Relaxed structures: Cu2ZnSnS4

Biaxial strain was applied to Cu2ZnSnS4 in the (001) plane. Positive strain is tensile. The atoms and the rest of the lattice relaxed, so that the only stress is the imposed one.

Cu2ZnSnS4 (P-42m), relaxed in rVV10 (VASP):
{"group": "P-42m", "cell": {"a": 5.491, "c": 5.501}, "sites": [["Cu", "2e", 0, 0.5, 0], ["S", "4n", 0.259, 0.259, 0.2324], ["Sn", "1c", 0, 0, 0.5], ["Zn", "1b", 0.5, 0.5, 0.5]]}

Cu2ZnSnS4 (P-42m), relaxed in HSE06 (our DFT code):
{"group": "P-42m", "cell": {"a": 5.431, "c": 5.471}, "sites": [["Cu", "2e", 0, 0.5, 0], ["S", "4n", 0.2554, 0.2554, 0.2397], ["Sn", "1c", 0, 0, 0.5], ["Zn", "1b", 0.5, 0.5, 0.5]]}

Cu2ZnSnS4 (P-42m), relaxed in HSEsol (VASP):
{"group": "P-42m", "cell": {"a": 5.367, "c": 5.393}, "sites": [["Cu", "2e", 0, 0.5, 0], ["S", "4n", 0.2563, 0.2563, 0.2375], ["Sn", "1c", 0, 0, 0.5], ["Zn", "1b", 0.5, 0.5, 0.5]]}

Cu2ZnSnS4 (P-42m), relaxed in LDA (CP2K):
{"group": "P-42m", "cell": {"a": 5.32, "c": 5.339}, "sites": [["Cu", "2e", 0, 0.5, 0], ["S", "4n", 0.259, 0.259, 0.231], ["Sn", "1c", 0, 0, 0.5], ["Zn", "1b", 0.5, 0.5, 0.5]]}

Cu2ZnSnS4 (P-42m), -1.2% biaxial strain in the (001) plane, relaxed in r2SCAN (our DFT code):
{"group": "P-42m", "cell": {"a": 5.341, "c": 5.504}, "sites": [["Cu", "2e", 0, 0.5, 0], ["S", "4n", 0.2582, 0.2582, 0.235], ["Sn", "1c", 0, 0, 0.5], ["Zn", "1b", 0.5, 0.5, 0.5]]}

Cu2ZnSnS4 (P-42m), -1.2% biaxial strain in the (001) plane, relaxed in PBEsol (our DFT code):
{"group": "P-42m", "cell": {"a": 5.309, "c": 5.458}, "sites": [["Cu", "2e", 0, 0.5, 0], ["S", "4n", 0.2599, 0.2599, 0.2311], ["Sn", "1c", 0, 0, 0.5], ["Zn", "1b", 0.5, 0.5, 0.5]]}

Cu2ZnSnS4 (P-42m), -1.2% biaxial strain in the (001) plane, relaxed in rVV10 (VASP):
{"group": "P-42m", "cell": {"a": 5.424, "c": 5.584}, "sites": [["Cu", "2e", 0, 0.5, 0], ["S", "4n", 0.2593, 0.2593, 0.2332], ["Sn", "1c", 0, 0, 0.5], ["Zn", "1b", 0.5, 0.5, 0.5]]}

Cu2ZnSnS4 (P-42m), -1.2% biaxial strain in the (001) plane, relaxed in HSE06 (our DFT code):
{"group": "P-42m", "cell": {"a": 5.366, "c": 5.551}, "sites": [["Cu", "2e", 0, 0.5, 0], ["S", "4n", 0.2558, 0.2558, 0.2403], ["Sn", "1c", 0, 0, 0.5], ["Zn", "1b", 0.5, 0.5, 0.5]]}

Cu2ZnSnS4 (P-42m), -1.2% biaxial strain in the (001) plane, relaxed in HSEsol (VASP):
{"group": "P-42m", "cell": {"a": 5.302, "c": 5.474}, "sites": [["Cu", "2e", 0, 0.5, 0], ["S", "4n", 0.2568, 0.2568, 0.2381], ["Sn", "1c", 0, 0, 0.5], ["Zn", "1b", 0.5, 0.5, 0.5]]}

Cu2ZnSnS4 (P-42m), -2.4% biaxial strain in the (001) plane, relaxed in r2SCAN (our DFT code):
{"group": "P-42m", "cell": {"a": 5.276, "c": 5.584}, "sites": [["Cu", "2e", 0, 0.5, 0], ["S", "4n", 0.2586, 0.2586, 0.2356], ["Sn", "1c", 0, 0, 0.5], ["Zn", "1b", 0.5, 0.5, 0.5]]}

Cu2ZnSnS4 (P-42m), -2.4% biaxial strain in the (001) plane, relaxed in PBEsol (our DFT code):
{"group": "P-42m", "cell": {"a": 5.245, "c": 5.54}, "sites": [["Cu", "2e", 0, 0.5, 0], ["S", "4n", 0.2603, 0.2603, 0.2319], ["Sn", "1c", 0, 0, 0.5], ["Zn", "1b", 0.5, 0.5, 0.5]]}

Cu2ZnSnS4 (P-42m), -2.4% biaxial strain in the (001) plane, relaxed in rVV10 (VASP):
{"group": "P-42m", "cell": {"a": 5.359, "c": 5.667}, "sites": [["Cu", "2e", 0, 0.5, 0], ["S", "4n", 0.2597, 0.2597, 0.234], ["Sn", "1c", 0, 0, 0.5], ["Zn", "1b", 0.5, 0.5, 0.5]]}

Cu2ZnSnS4 (P-42m), -2.4% biaxial strain in the (001) plane, relaxed in HSE06 (our DFT code):
{"group": "P-42m", "cell": {"a": 5.301, "c": 5.631}, "sites": [["Cu", "2e", 0, 0.5, 0], ["S", "4n", 0.2563, 0.2563, 0.2408], ["Sn", "1c", 0, 0, 0.5], ["Zn", "1b", 0.5, 0.5, 0.5]]}

Cu2ZnSnS4 (P-42m), -2.4% biaxial strain in the (001) plane, relaxed in HSEsol (VASP):
{"group": "P-42m", "cell": {"a": 5.238, "c": 5.555}, "sites": [["Cu", "2e", 0, 0.5, 0], ["S", "4n", 0.2572, 0.2572, 0.2387], ["Sn", "1c", 0, 0, 0.5], ["Zn", "1b", 0.5, 0.5, 0.5]]}

Cu2ZnSnS4 (P-42m), -3.6% biaxial strain in the (001) plane, relaxed in r2SCAN (our DFT code):
{"group": "P-42m", "cell": {"a": 5.211, "c": 5.664}, "sites": [["Cu", "2e", 0, 0.5, 0], ["S", "4n", 0.2591, 0.2591, 0.2363], ["Sn", "1c", 0, 0, 0.5], ["Zn", "1b", 0.5, 0.5, 0.5]]}

Cu2ZnSnS4 (P-42m), -3.6% biaxial strain in the (001) plane, relaxed in PBEsol (our DFT code):
{"group": "P-42m", "cell": {"a": 5.18, "c": 5.622}, "sites": [["Cu", "2e", 0, 0.5, 0], ["S", "4n", 0.2607, 0.2607, 0.2326], ["Sn", "1c", 0, 0, 0.5], ["Zn", "1b", 0.5, 0.5, 0.5]]}

Cu2ZnSnS4 (P-42m), -3.6% biaxial strain in the (001) plane, relaxed in rVV10 (VASP):
{"group": "P-42m", "cell": {"a": 5.293, "c": 5.749}, "sites": [["Cu", "2e", 0, 0.5, 0], ["S", "4n", 0.26, 0.26, 0.2348], ["Sn", "1c", 0, 0, 0.5], ["Zn", "1b", 0.5, 0.5, 0.5]]}

Cu2ZnSnS4 (P-42m), -3.6% biaxial strain in the (001) plane, relaxed in HSE06 (our DFT code):
{"group": "P-42m", "cell": {"a": 5.236, "c": 5.71}, "sites": [["Cu", "2e", 0, 0.5, 0], ["S", "4n", 0.2568, 0.2568, 0.2414], ["Sn", "1c", 0, 0, 0.5], ["Zn", "1b", 0.5, 0.5, 0.5]]}

Cu2ZnSnS4 (P-42m), -3.6% biaxial strain in the (001) plane, relaxed in HSEsol (VASP):
{"group": "P-42m", "cell": {"a": 5.173, "c": 5.636}, "sites": [["Cu", "2e", 0, 0.5, 0], ["S", "4n", 0.2577, 0.2577, 0.2393], ["Sn", "1c", 0, 0, 0.5], ["Zn", "1b", 0.5, 0.5, 0.5]]}

Cu2ZnSnS4 (P-42m), -3.6% biaxial strain in the (001) plane, relaxed in LDA (CP2K):
{"group": "P-42m", "cell": {"a": 5.128, "c": 5.579}, "sites": [["Cu", "2e", 0, 0.5, 0], ["S", "4n", 0.26, 0.26, 0.2333], ["Sn", "1c", 0, 0, 0.5], ["Zn", "1b", 0.5, 0.5, 0.5]]}

Cu2ZnSnS4 (P-42m), -3.6% biaxial strain in the (001) plane, other dimensions held, relaxed in r2SCAN (our DFT code):
{"group": "P-42m", "cell": {"a": 5.211, "c": 5.424}, "sites": [["Cu", "2e", 0, 0.5, 0], ["S", "4n", 0.2595, 0.2595, 0.2338], ["Sn", "1c", 0, 0, 0.5], ["Zn", "1b", 0.5, 0.5, 0.5]]}

Cu2ZnSnS4 (P-42m), -3.6% biaxial strain in the (001) plane, other dimensions held, relaxed in PBEsol (our DFT code):
{"group": "P-42m", "cell": {"a": 5.18, "c": 5.376}, "sites": [["Cu", "2e", 0, 0.5, 0], ["S", "4n", 0.261, 0.261, 0.2306], ["Sn", "1c", 0, 0, 0.5], ["Zn", "1b", 0.5, 0.5, 0.5]]}

Cu2ZnSnS4 (P-42m), -3.6% biaxial strain in the (001) plane, other dimensions held, relaxed in rVV10 (VASP):
{"group": "P-42m", "cell": {"a": 5.293, "c": 5.5}, "sites": [["Cu", "2e", 0, 0.5, 0], ["S", "4n", 0.2601, 0.2601, 0.2327], ["Sn", "1c", 0, 0, 0.5], ["Zn", "1b", 0.5, 0.5, 0.5]]}

Cu2ZnSnS4 (P-42m), -3.6% biaxial strain in the (001) plane, other dimensions held, relaxed in HSE06 (our DFT code):
{"group": "P-42m", "cell": {"a": 5.236, "c": 5.472}, "sites": [["Cu", "2e", 0, 0.5, 0], ["S", "4n", 0.2574, 0.2574, 0.238], ["Sn", "1c", 0, 0, 0.5], ["Zn", "1b", 0.5, 0.5, 0.5]]}

Cu2ZnSnS4 (P-42m), -3.6% biaxial strain in the (001) plane, other dimensions held, relaxed in HSEsol (VASP):
{"group": "P-42m", "cell": {"a": 5.173, "c": 5.394}, "sites": [["Cu", "2e", 0, 0.5, 0], ["S", "4n", 0.2583, 0.2583, 0.2361], ["Sn", "1c", 0, 0, 0.5], ["Zn", "1b", 0.5, 0.5, 0.5]]}
